Orthorhombic Ti3Mo5 from first principles

This crystal was derived from W3Mo5 (Fmmm; itself made from Mo by substitution) by replacing W by Ti.

Structure relaxed by r2SCAN in a DFT program. Relaxed separately: the hybrid HSE06 and PBEsol.

Computing times, on virtual CPUs of a shared AMD EPYC server
Method | k-points | One run
r2SCAN | 9×9×9 | 78 s on 1 CPU
PBEsol | 9×9×9 | 55 s on 1 CPU
r2SCAN+SOC | 9×9×9 | 62 s on 8 CPUs
HSEsol | 7×7×7 | 44 s on 6 CPUs
HSE06 | 7×7×7 | 39 s on 6 CPUs
One run is the wall time to compute the 8-atom cell from scratch, at fixed geometry with those k-points, plus any analysis of its bands, orbitals and charges, which differs between methods.

The resistivity is only the part that phonons cause in a perfect, ordered crystal, by the Boltzmann equation with harmonic phonons and no thermal expansion. In tests, half of 74 compounds measured 1.1 to 2 times r2SCAN's value, or 1.2 to 2.1 times PBEsol's, in part from their defects. A quarter measured more, carbides often several times as much, and a few about a third less than was computed. The mean over directions is the inverse of the mean conductivity, and is near a polycrystal's value. HSE06 tends to make a metal's bands too wide and its moments too large, so a GGA is often nearer to measurement. The density of states is a broadened average over interpolated bands, and can be 20% or more from the value at the Fermi level itself.

The crystal is orthorhombic (Fmmm). Its primitive cell in fractional coordinates:
a, b, c = 6.317, 5.368, 5.563 Å; α, β, γ = 70.58°, 53.26°, 56.16°
Mo 0.5 0 0
Mo 0 0.5 0
Mo 0 0 0
Mo 0 0.5 0.5
Mo 0.5 0 0.5
Ti 0.5 0.5 0
Ti 0 0 0.5
Ti 0.5 0.5 0.5

At 0 K, r2SCAN finds no imaginary vibration in a supercell of 64 atoms.

Property | Method and value
Formation energy (eV/atom) | r2SCAN gives −0.086, HSE06 gives −0.046, PBEsol gives −0.103
Volume per atom (Å³) | r2SCAN gives 15.70, HSE06 gives 15.53, PBEsol gives 15.32
Resistivity from phonons at 300 K (mean over directions), in μΩ cm | r2SCAN gives 18.21, PBEsol gives 15.96
Bulk modulus (GPa) | PBEsol gives 212
Density of states at E_F (states/eV per atom) | r2SCAN gives 1.07, HSE06 gives 0.85, PBEsol gives 1.12
Shear modulus (GPa) | PBEsol gives 61

It has no band gap in r2SCAN, and the states at the Fermi level are mainly Mo d and Ti d. It has none in HSEsol or HSE06 either.